Relaxed structures: U2Ni2In

In U2Ni2In, one In atom in 6 was replaced by Mg, Al or Ge. All runs used one cell of 30 atoms, in which the atoms and the lattice relaxed.

Mg substituting for In in U2Ni2In (P4/mbm), 1 in 6, spin-polarized, relaxed in PBEsol:
{"group": "P4/m", "cell": {"a": 7.474, "c": 9.73}, "sites": [["In", "1c", 0.5, 0.5, 0], ["In", "2g", 0, 0, 0.3288], ["In", "2h", 0.5, 0.5, 0.3326], ["Mg", "1a", 0, 0, 0], ["Ni", "4j", 0.128, 0.6325, 0], ["Ni", "8l", 0.1289, 0.6283, 0.3323], ["U", "4k", 0.1682, 0.3309, 0.5], ["U", "8l", 0.1677, 0.3309, 0.1654]]}

Al substituting for In in U2Ni2In (P4/mbm), 1 in 6, spin-polarized, relaxed in PBEsol:
{"group": "P4/m", "cell": {"a": 7.355, "c": 10.022}, "sites": [["Al", "1a", 0, 0, 0], ["In", "1c", 0.5, 0.5, 0], ["In", "2g", 0, 0, 0.3332], ["In", "2h", 0.5, 0.5, 0.3296], ["Ni", "4j", 0.1278, 0.6396, 0], ["Ni", "8l", 0.1312, 0.6308, 0.3325], ["U", "4k", 0.1675, 0.334, 0.5], ["U", "8l", 0.1639, 0.3297, 0.1646]]}
